Relaxed structures: C10H4Cl2N4S4

In C10H4Cl2N4S4, every S atom was replaced by Se or Te. Each began in the structure of C10H4Cl2N4S4, and the atoms and the lattice relaxed within its symmetry.

C10H4Cl2N4S4 (P21/c), relaxed in HSE06+D3 (VASP):
{"group": "P2_1/c", "cell": {"a": 3.997, "b": 23.991, "c": 8.32, "beta": 117.53}, "sites": [["C", "4e", 0.0027, 0.5374, 0.6307], ["C", "4e", 0.0455, 0.1232, 0.7417], ["C", "4e", 0.0543, 0.1544, 0.5916], ["C", "4e", 0.2194, 0.0477, 0.0548], ["C", "4e", 0.2215, 0.0111, 0.1831], ["Cl", "4e", 0.0371, 0.1179, 0.4133], ["H", "4e", 0.3987, 0.0189, 0.326], ["H", "4e", 0.4056, 0.0834, 0.0994], ["N", "4e", 0.0045, 0.5708, 0.7663], ["N", "4e", 0.0709, 0.2076, 0.5936], ["S", "4e", 0.0893, 0.2397, 0.7696], ["S", "4e", 0.0917, 0.1701, 0.9153]]}

C10H4Cl2N4S4 (P21/c), relaxed in rVV10 (our DFT code):
{"group": "P2_1/c", "cell": {"a": 3.825, "b": 24.242, "c": 8.061, "beta": 117.33}, "sites": [["C", "4e", 0.0078, 0.5379, 0.6355], ["C", "4e", 0.0447, 0.1241, 0.7352], ["C", "4e", 0.0584, 0.1558, 0.5829], ["C", "4e", 0.2205, 0.0484, 0.0576], ["C", "4e", 0.2283, 0.0114, 0.1906], ["Cl", "4e", 0.0484, 0.1196, 0.3952], ["H", "4e", 0.409, 0.0847, 0.1041], ["H", "4e", 0.4109, 0.0194, 0.3389], ["N", "4e", 0.0106, 0.5717, 0.7754], ["N", "4e", 0.0728, 0.2091, 0.5833], ["S", "4e", 0.0862, 0.2417, 0.7674], ["S", "4e", 0.0885, 0.1706, 0.92]]}

C10H4Cl2N4S4 (P21/c), relaxed in r2SCAN+D3(BJ) (our DFT code):
{"group": "P2_1/c", "cell": {"a": 3.821, "b": 24.01, "c": 8.146, "beta": 116.91}, "sites": [["C", "4e", 0.0081, 0.538, 0.6334], ["C", "4e", 0.0443, 0.1241, 0.7378], ["C", "4e", 0.0594, 0.1554, 0.587], ["C", "4e", 0.2198, 0.0486, 0.0554], ["C", "4e", 0.2278, 0.0114, 0.1863], ["Cl", "4e", 0.0447, 0.1188, 0.4035], ["H", "4e", 0.4071, 0.0849, 0.0998], ["H", "4e", 0.41, 0.0193, 0.3314], ["N", "4e", 0.011, 0.5716, 0.7713], ["N", "4e", 0.0795, 0.2088, 0.5882], ["S", "4e", 0.0862, 0.1713, 0.9164], ["S", "4e", 0.0951, 0.2413, 0.7682]]}

C10H4Cl2N4S4 (P21/c), relaxed in r2SCAN+D3(BJ)-ATM (our DFT code):
{"group": "P2_1/c", "cell": {"a": 3.841, "b": 24.011, "c": 8.193, "beta": 116.9}, "sites": [["C", "4e", 0.0073, 0.5379, 0.6326], ["C", "4e", 0.0446, 0.124, 0.739], ["C", "4e", 0.0593, 0.1553, 0.5889], ["C", "4e", 0.2206, 0.0484, 0.055], ["C", "4e", 0.2275, 0.0113, 0.1851], ["Cl", "4e", 0.0444, 0.1186, 0.4065], ["H", "4e", 0.4085, 0.0846, 0.0991], ["H", "4e", 0.4095, 0.0191, 0.3294], ["N", "4e", 0.0099, 0.5715, 0.7698], ["N", "4e", 0.0786, 0.2087, 0.5897], ["S", "4e", 0.0863, 0.1712, 0.9164], ["S", "4e", 0.0942, 0.2412, 0.7687]]}

C10H4Cl2N4Se4 (P21/c), relaxed in rVV10 (our DFT code):
{"group": "P2_1/c", "cell": {"a": 4.012, "b": 24.699, "c": 7.956, "beta": 118.21}, "sites": [["C", "4e", 0.001, 0.153, 0.5677], ["C", "4e", 0.0031, 0.12, 0.7222], ["C", "4e", 0.0163, 0.5353, 0.6434], ["C", "4e", 0.2393, 0.0447, 0.0511], ["C", "4e", 0.2549, 0.0103, 0.193], ["Cl", "4e", 0.0373, 0.1164, 0.3867], ["H", "4e", 0.4438, 0.0776, 0.0906], ["H", "4e", 0.4589, 0.0175, 0.342], ["N", "4e", 0.0298, 0.5683, 0.7885], ["N", "4e", 0.0311, 0.7046, 0.949], ["Se", "4e", 0.0333, 0.1655, 0.934], ["Se", "4e", 0.0462, 0.745, 0.7551]]}

C10H4Cl2N4Se4 (P21/c), relaxed in r2SCAN+D3(BJ) (our DFT code):
{"group": "P2_1/c", "cell": {"a": 4.003, "b": 24.455, "c": 8.047, "beta": 117.68}, "sites": [["C", "4e", 0.0005, 0.12, 0.7253], ["C", "4e", 0.0041, 0.1528, 0.5733], ["C", "4e", 0.0165, 0.5354, 0.6408], ["C", "4e", 0.2378, 0.0449, 0.0487], ["C", "4e", 0.2535, 0.0103, 0.188], ["Cl", "4e", 0.0312, 0.116, 0.3953], ["H", "4e", 0.4393, 0.0779, 0.0858], ["H", "4e", 0.456, 0.0174, 0.3334], ["N", "4e", 0.0155, 0.7047, 0.9399], ["N", "4e", 0.0282, 0.5682, 0.7835], ["Se", "4e", 0.0144, 0.1659, 0.9259], ["Se", "4e", 0.0261, 0.7443, 0.7514]]}

C10H4Cl2N4Se4 (P21/c), relaxed in r2SCAN+D3(BJ)-ATM (our DFT code):
{"group": "P2_1/c", "cell": {"a": 4.022, "b": 24.519, "c": 8.088, "beta": 117.74}, "sites": [["C", "4e", 0.0033, 0.1202, 0.7289], ["C", "4e", 0.0063, 0.153, 0.5777], ["C", "4e", 0.0145, 0.5356, 0.639], ["C", "4e", 0.2364, 0.0448, 0.0501], ["C", "4e", 0.2497, 0.0101, 0.1876], ["Cl", "4e", 0.0314, 0.1163, 0.4], ["H", "4e", 0.437, 0.0779, 0.0886], ["H", "4e", 0.4492, 0.017, 0.3327], ["N", "4e", 0.013, 0.7048, 0.9353], ["N", "4e", 0.0254, 0.5686, 0.7803], ["Se", "4e", 0.0186, 0.166, 0.9289], ["Se", "4e", 0.023, 0.7442, 0.7475]]}

C10H4Cl2N4Te4 (P21/c), relaxed in rVV10 (our DFT code):
{"group": "P2_1/c", "cell": {"a": 4.328, "b": 25.111, "c": 8.052, "beta": 120.17}, "sites": [["C", "4e", 0.0242, 0.5327, 0.6482], ["C", "4e", 0.0388, 0.6159, 0.7833], ["C", "4e", 0.0397, 0.651, 0.9302], ["C", "4e", 0.2571, 0.0392, 0.0437], ["C", "4e", 0.2805, 0.0074, 0.1912], ["Cl", "4e", 0.0183, 0.1145, 0.3943], ["H", "4e", 0.4675, 0.0681, 0.0754], ["H", "4e", 0.4981, 0.5123, 0.1622], ["N", "4e", 0.046, 0.565, 0.7953], ["N", "4e", 0.0731, 0.7015, 0.9465], ["Te", "4e", 0.0508, 0.6569, 0.5461], ["Te", "4e", 0.091, 0.7483, 0.2336]]}

C10H4Cl2N4Te4 (P21/c), relaxed in r2SCAN+D3(BJ) (our DFT code):
{"group": "P2_1/c", "cell": {"a": 4.336, "b": 24.961, "c": 8.081, "beta": 120.09}, "sites": [["C", "4e", 0.0211, 0.5331, 0.6452], ["C", "4e", 0.0292, 0.6163, 0.7764], ["C", "4e", 0.0297, 0.6513, 0.923], ["C", "4e", 0.2572, 0.039, 0.0448], ["C", "4e", 0.2774, 0.0067, 0.1893], ["Cl", "4e", 0.0192, 0.1153, 0.4026], ["H", "4e", 0.4678, 0.0675, 0.0768], ["H", "4e", 0.4965, 0.0111, 0.3346], ["N", "4e", 0.0394, 0.5655, 0.7894], ["N", "4e", 0.0597, 0.7018, 0.9377], ["Te", "4e", 0.0364, 0.6578, 0.5444], ["Te", "4e", 0.077, 0.7497, 0.2336]]}

C10H4Cl2N4Te4 (P21/c), relaxed in r2SCAN+D3(BJ)-ATM (our DFT code):
{"group": "P2_1/c", "cell": {"a": 4.358, "b": 25.111, "c": 8.121, "beta": 120.23}, "sites": [["C", "4e", 0.0204, 0.5336, 0.6428], ["C", "4e", 0.0262, 0.6168, 0.7703], ["C", "4e", 0.0303, 0.6518, 0.9169], ["C", "4e", 0.2577, 0.0387, 0.0468], ["C", "4e", 0.2771, 0.0059, 0.1889], ["Cl", "4e", 0.0176, 0.1163, 0.409], ["H", "4e", 0.4691, 0.0669, 0.0803], ["H", "4e", 0.4958, 0.0096, 0.3339], ["N", "4e", 0.0392, 0.5664, 0.785], ["N", "4e", 0.0646, 0.7019, 0.9324], ["Te", "4e", 0.0187, 0.658, 0.5352], ["Te", "4e", 0.0852, 0.7497, 0.7304]]}

C10H4Cl2N4Se4 (P21/c), held on the lattice of C10H4Cl2N4S4, relaxed in HSE06+D3 (VASP):
{"group": "P2_1/c", "cell": {"a": 3.992, "b": 24.039, "c": 8.296, "beta": 117.35}, "sites": [["C", "4e", 0.0006, 0.1525, 0.5771], ["C", "4e", 0.0073, 0.1202, 0.7295], ["C", "4e", 0.0104, 0.5351, 0.637], ["C", "4e", 0.2348, 0.0458, 0.0459], ["C", "4e", 0.244, 0.0116, 0.1813], ["Cl", "4e", 0.0196, 0.1144, 0.4066], ["H", "4e", 0.4359, 0.0796, 0.0819], ["H", "4e", 0.4396, 0.0195, 0.3222], ["N", "4e", 0.0215, 0.5677, 0.7769], ["N", "4e", 0.0243, 0.7051, 0.9379], ["Se", "4e", 0.0331, 0.7457, 0.7561], ["Se", "4e", 0.0397, 0.1675, 0.9232]]}

C10H4Cl2N4Se4 (P21/c), held on the lattice of C10H4Cl2N4S4, relaxed in rVV10 (our DFT code):
{"group": "P2_1/c", "cell": {"a": 3.825, "b": 24.243, "c": 8.061, "beta": 117.34}, "sites": [["C", "4e", 0.0044, 0.1533, 0.5678], ["C", "4e", 0.012, 0.1201, 0.722], ["C", "4e", 0.0137, 0.5349, 0.6431], ["C", "4e", 0.2413, 0.0462, 0.0469], ["C", "4e", 0.2545, 0.0123, 0.1885], ["Cl", "4e", 0.032, 0.1156, 0.3874], ["H", "4e", 0.4527, 0.0799, 0.0834], ["H", "4e", 0.4595, 0.0206, 0.3342], ["N", "4e", 0.027, 0.5675, 0.7878], ["N", "4e", 0.0287, 0.7059, 0.9495], ["Se", "4e", 0.0408, 0.7473, 0.7572], ["Se", "4e", 0.0573, 0.1668, 0.9315]]}

C10H4Cl2N4Se4 (P21/c), held on the lattice of C10H4Cl2N4S4, relaxed in r2SCAN+D3(BJ) (our DFT code):
{"group": "P2_1/c", "cell": {"a": 3.821, "b": 23.983, "c": 8.158, "beta": 116.93}, "sites": [["C", "4e", 0.0011, 0.6532, 0.9286], ["C", "4e", 0.0021, 0.1203, 0.7235], ["C", "4e", 0.0151, 0.5351, 0.6406], ["C", "4e", 0.237, 0.0468, 0.0446], ["C", "4e", 0.2511, 0.0126, 0.1837], ["Cl", "4e", 0.0211, 0.1151, 0.3953], ["H", "4e", 0.4425, 0.081, 0.079], ["H", "4e", 0.4532, 0.0211, 0.326], ["N", "4e", 0.0254, 0.7061, 0.9438], ["N", "4e", 0.0282, 0.5675, 0.7833], ["Se", "4e", 0.0257, 0.1676, 0.9211], ["Se", "4e", 0.035, 0.7468, 0.7578]]}

C10H4Cl2N4Se4 (P21/c), held on the lattice of C10H4Cl2N4S4, relaxed in r2SCAN+D3(BJ)-ATM (our DFT code):
{"group": "P2_1/c", "cell": {"a": 3.845, "b": 23.996, "c": 8.194, "beta": 116.9}, "sites": [["C", "4e", 0.0041, 0.153, 0.5739], ["C", "4e", 0.0055, 0.1203, 0.7251], ["C", "4e", 0.0136, 0.5351, 0.6397], ["C", "4e", 0.2376, 0.0466, 0.0448], ["C", "4e", 0.2501, 0.0124, 0.1829], ["Cl", "4e", 0.0238, 0.1149, 0.3983], ["H", "4e", 0.4429, 0.0807, 0.0793], ["H", "4e", 0.4511, 0.0207, 0.3246], ["N", "4e", 0.0168, 0.706, 0.9409], ["N", "4e", 0.0256, 0.5675, 0.7816], ["Se", "4e", 0.025, 0.7467, 0.7558], ["Se", "4e", 0.0284, 0.1677, 0.9215]]}
